Relaxed structures: La2YPt2

One point defect at a time was put into La2YPt2: Y vacancy; Pt vacancy; Y-on-Pt antisite. The perfect cell has 30 atoms. Its lattice was held, and the atoms relaxed.

A neutral Y vacancy in La2YPt2 (P4/mbm), 30-atom cell, relaxed in r2SCAN:
{"group": "P4/m", "cell": {"a": 7.948, "c": 12.429}, "sites": [["La", "4k", 0.1657, 0.66, 0.5], ["La", "8l", 0.1537, 0.6783, 0.162], ["Pt", "4j", 0.1528, 0.3872, 0], ["Pt", "8l", 0.1414, 0.3596, 0.3296], ["Y", "1c", 0.5, 0.5, 0], ["Y", "2g", 0, 0, 0.3461], ["Y", "2h", 0.5, 0.5, 0.3258]]}

A neutral Y vacancy in La2YPt2 (P4/mbm), 30-atom cell, relaxed in PBEsol:
{"group": "P4/m", "cell": {"a": 7.833, "c": 12.258}, "sites": [["La", "4k", 0.1666, 0.6603, 0.5], ["La", "8l", 0.1541, 0.6792, 0.1621], ["Pt", "4j", 0.1504, 0.3864, 0], ["Pt", "8l", 0.1388, 0.3634, 0.3295], ["Y", "1c", 0.5, 0.5, 0], ["Y", "2g", 0, 0, 0.3467], ["Y", "2h", 0.5, 0.5, 0.3254]]}

A neutral Pt vacancy in La2YPt2 (P4/mbm), 30-atom cell, relaxed in r2SCAN:
{"group": "Amm2", "cell": {"a": 12.429, "b": 11.24, "c": 11.24}, "sites": [["La", "2b", 0.5, 0, 0.3337], ["La", "2b", 0.5, 0, 0.6629], ["La", "4c", 0.17, 0, 0.335], ["La", "4c", 0.1703, 0, 0.6599], ["La", "4e", 0.5, 0.164, 0.0009], ["La", "8f", 0.1695, 0.1658, 0.0008], ["Pt", "2a", 0, 0, 0.1411], ["Pt", "4c", 0.3299, 0, 0.8612], ["Pt", "4c", 0.3332, 0, 0.1387], ["Pt", "4d", 0, 0.141, 0.5046], ["Pt", "8f", 0.3328, 0.139, 0.5001], ["Y", "4d", 0, 0.2425, 0.2461], ["Y", "8f", 0.333, 0.2483, 0.7507]]}

A neutral Pt vacancy in La2YPt2 (P4/mbm), 30-atom cell, relaxed in PBEsol:
{"group": "Amm2", "cell": {"a": 12.258, "b": 11.077, "c": 11.077}, "sites": [["La", "2b", 0.5, 0, 0.3339], ["La", "2b", 0.5, 0, 0.6641], ["La", "4c", 0.1686, 0, 0.3346], ["La", "4c", 0.1694, 0, 0.6627], ["La", "4e", 0.5, 0.1651, 0.0006], ["La", "8f", 0.1686, 0.1662, 0.0005], ["Pt", "2a", 0, 0, 0.1372], ["Pt", "4c", 0.3304, 0, 0.8641], ["Pt", "4c", 0.3331, 0, 0.1361], ["Pt", "4d", 0, 0.1372, 0.5035], ["Pt", "8f", 0.332, 0.1361, 0.5004], ["Y", "4d", 0, 0.2436, 0.2464], ["Y", "8f", 0.3329, 0.2489, 0.7504]]}

A neutral Y-on-Pt antisite in La2YPt2 (P4/mbm), 30-atom cell, relaxed in r2SCAN:
{"group": "Amm2", "cell": {"a": 12.429, "b": 11.24, "c": 11.24}, "sites": [["La", "2b", 0.5, 0, 0.3333], ["La", "2b", 0.5, 0, 0.669], ["La", "4c", 0.1736, 0, 0.6481], ["La", "4c", 0.1753, 0, 0.3291], ["La", "4e", 0.5, 0.1601, 0.0007], ["La", "8f", 0.1803, 0.1774, 0.0056], ["Pt", "2a", 0, 0, 0.1307], ["Pt", "4c", 0.3216, 0, 0.8618], ["Pt", "4c", 0.3361, 0, 0.139], ["Pt", "4d", 0, 0.1366, 0.5023], ["Pt", "8f", 0.3405, 0.1362, 0.4988], ["Y", "2a", 0, 0, 0.8775], ["Y", "4d", 0, 0.2316, 0.2487], ["Y", "8f", 0.3359, 0.2451, 0.7531]]}

A neutral Y-on-Pt antisite in La2YPt2 (P4/mbm), 30-atom cell, relaxed in PBEsol:
{"group": "Amm2", "cell": {"a": 12.258, "b": 11.077, "c": 11.077}, "sites": [["La", "2b", 0.5, 0, 0.3317], ["La", "2b", 0.5, 0, 0.6693], ["La", "4c", 0.1732, 0, 0.3302], ["La", "4c", 0.1752, 0, 0.6501], ["La", "4e", 0.5, 0.1604, 0.9997], ["La", "8f", 0.1783, 0.1773, 0.0048], ["Pt", "2a", 0, 0, 0.1308], ["Pt", "4c", 0.3224, 0, 0.864], ["Pt", "4c", 0.3345, 0, 0.1362], ["Pt", "4d", 0, 0.1342, 0.5053], ["Pt", "8f", 0.3411, 0.1345, 0.4986], ["Y", "2a", 0, 0, 0.8748], ["Y", "4d", 0, 0.2339, 0.2498], ["Y", "8f", 0.3361, 0.2464, 0.7523]]}
